Relaxed structures: AuAg3

One point defect at a time was put into AuAg3: Ag vacancy (next to 8 Ag and 4 Au); Ag vacancy (next to 9 Ag and 3 Au); Au vacancy. The perfect cell has 36 atoms. Its lattice was held, and the atoms relaxed.

A neutral Ag vacancy (next to 8 Ag and 4 Au) in AuAg3 (C2/m), 36-atom cell, relaxed in r2SCAN:
{"group": "C2/m", "cell": {"a": 15.049, "b": 8.701, "c": 10.083, "beta": 109.1}, "sites": [["Ag", "4g", 0, 0.3265, 0], ["Ag", "4i", 0.0012, 0.5, 0.7519], ["Ag", "4i", 0.163, 0, 0.92], ["Ag", "4i", 0.1668, 0, 0.4167], ["Ag", "4i", 0.1671, 0.5, 0.6668], ["Ag", "8j", 0.0003, 0.1649, 0.7521], ["Ag", "8j", 0.1666, 0.1658, 0.6687], ["Ag", "8j", 0.1668, 0.333, 0.9182], ["Ag", "8j", 0.1668, 0.3329, 0.4155], ["Au", "2c", 0, 0, 0.5], ["Au", "4h", 0, 0.3335, 0.5], ["Au", "4i", 0.1656, 0.5, 0.1654], ["Au", "8j", 0.1647, 0.1642, 0.1655]]}

A neutral Ag vacancy (next to 8 Ag and 4 Au) in AuAg3 (C2/m), 36-atom cell, relaxed in PBEsol:
{"group": "C2/m", "cell": {"a": 14.879, "b": 8.584, "c": 9.966, "beta": 109.02}, "sites": [["Ag", "4g", 0, 0.3269, 0], ["Ag", "4i", 0.001, 0.5, 0.7519], ["Ag", "4i", 0.1634, 0, 0.9195], ["Ag", "4i", 0.1667, 0, 0.4169], ["Ag", "4i", 0.1673, 0.5, 0.6668], ["Ag", "8j", 0.0002, 0.165, 0.7521], ["Ag", "8j", 0.1666, 0.166, 0.6686], ["Ag", "8j", 0.1667, 0.3329, 0.4155], ["Ag", "8j", 0.167, 0.3331, 0.9179], ["Au", "2c", 0, 0, 0.5], ["Au", "4h", 0, 0.3335, 0.5], ["Au", "4i", 0.1657, 0.5, 0.1654], ["Au", "8j", 0.1647, 0.1644, 0.1655]]}

A neutral Ag vacancy (next to 9 Ag and 3 Au) in AuAg3 (C2/m), 36-atom cell, relaxed in r2SCAN:
35
Lattice="0 -8.701 0 -5.6699 4.3505 4.947 -8.7501 0 -5.0101" pbc="T T T"
Ag -8.742 -5.803 -4.999
Ag -8.742 -2.898 -4.999
Ag -8.753 0 -5.006
Ag -6.565 -7.275 -3.71
Ag -6.548 -4.351 -3.746
Ag -6.565 -1.426 -3.71
Au -9.177 -4.351 -2.512
Au -9.166 -1.428 -2.509
Au -4.391 0 -2.497
Au -9.166 1.428 -2.509
Ag -2.199 -7.253 -1.254
Ag -7.011 -5.846 -1.273
Ag -11.819 -4.351 -1.277
Ag -7.011 -2.855 -1.273
Ag -11.803 -1.447 -1.281
Ag -2.199 -1.448 -1.254
Ag -11.803 1.447 -1.281
Ag -9.558 0 -0.061
Ag -4.818 -4.351 -0.042
Ag -9.618 -2.897 -0.037
Ag -4.828 -1.438 -0.046
Ag -4.828 1.438 -0.046
Ag -9.618 2.897 -0.037
Ag -2.614 -5.796 1.229
Ag -7.41 -4.351 1.187
Ag -2.614 -2.905 1.229
Ag -7.414 -1.44 1.183
Ag -2.615 0 1.228
Ag -7.414 1.44 1.183
Au -10.048 -1.455 2.433
Au -5.233 0 2.443
Au -10.048 1.455 2.433
Au -5.241 -2.895 2.453
Au -5.241 2.895 2.453
Ag -7.857 0 3.684

A neutral Ag vacancy (next to 9 Ag and 3 Au) in AuAg3 (C2/m), 36-atom cell, relaxed in PBEsol:
35
Lattice="0 -8.5843 0 -5.602 4.2921 4.8951 -8.6455 0 -4.9577" pbc="T T T"
Ag -8.638 -5.726 -4.947
Ag -8.638 -2.859 -4.947
Ag -6.489 -7.176 -3.676
Ag -6.473 -4.292 -3.707
Ag -6.489 -1.409 -3.676
Au -9.066 -4.292 -2.486
Au -9.057 -1.411 -2.484
Au -4.343 0 -2.469
Au -9.057 1.411 -2.484
Ag -6.923 -5.766 -1.26
Ag -11.675 -4.292 -1.266
Ag -6.923 -2.818 -1.26
Ag -11.658 -1.428 -1.269
Ag -11.658 1.428 -1.269
Ag -2.171 -7.156 -1.243
Ag -2.171 -1.429 -1.243
Ag -9.448 0 -0.06
Ag -4.759 -4.292 -0.04
Ag -9.503 -2.859 -0.036
Ag -4.768 -1.419 -0.043
Ag -0.004 0 0.003
Ag -4.768 1.419 -0.043
Ag -9.503 2.859 -0.036
Ag -2.585 -5.718 1.216
Ag -7.326 -4.292 1.177
Ag -2.585 -2.866 1.216
Ag -7.326 -1.42 1.171
Ag -2.585 0 1.216
Ag -7.326 1.42 1.171
Au -5.179 -2.856 2.427
Au -9.926 -1.435 2.407
Au -5.169 0 2.424
Au -9.926 1.435 2.407
Au -5.179 2.856 2.427
Ag -7.76 0 3.646

A neutral Au vacancy in AuAg3 (C2/m), 36-atom cell, relaxed in r2SCAN:
{"group": "C2/m", "cell": {"a": 15.049, "b": 8.701, "c": 10.083, "beta": 109.1}, "sites": [["Ag", "2a", 0, 0, 0], ["Ag", "4g", 0, 0.3343, 0], ["Ag", "4i", 0.0002, 0.5, 0.2529], ["Ag", "4i", 0.165, 0, 0.9152], ["Ag", "4i", 0.1655, 0.5, 0.6653], ["Ag", "4i", 0.1655, 0, 0.4173], ["Ag", "8j", 0.0002, 0.1647, 0.2544], ["Ag", "8j", 0.164, 0.1646, 0.6633], ["Ag", "8j", 0.166, 0.3331, 0.9158], ["Ag", "8j", 0.1673, 0.3326, 0.4166], ["Au", "4h", 0, 0.3263, 0.5], ["Au", "4i", 0.1679, 0.5, 0.1675], ["Au", "8j", 0.1664, 0.1662, 0.1667]]}

A neutral Au vacancy in AuAg3 (C2/m), 36-atom cell, relaxed in PBEsol:
{"group": "C2/m", "cell": {"a": 14.879, "b": 8.584, "c": 9.966, "beta": 109.02}, "sites": [["Ag", "2a", 0, 0, 0], ["Ag", "4g", 0, 0.3341, 0], ["Ag", "4i", 0.0004, 0.5, 0.2525], ["Ag", "4i", 0.1653, 0, 0.4175], ["Ag", "4i", 0.1653, 0, 0.9158], ["Ag", "4i", 0.1656, 0.5, 0.6654], ["Ag", "8j", 0.0003, 0.1649, 0.254], ["Ag", "8j", 0.164, 0.1648, 0.6637], ["Ag", "8j", 0.1661, 0.333, 0.9157], ["Ag", "8j", 0.1673, 0.3328, 0.4168], ["Au", "4h", 0, 0.3273, 0.5], ["Au", "4i", 0.168, 0.5, 0.1673], ["Au", "8j", 0.1665, 0.1663, 0.1672]]}
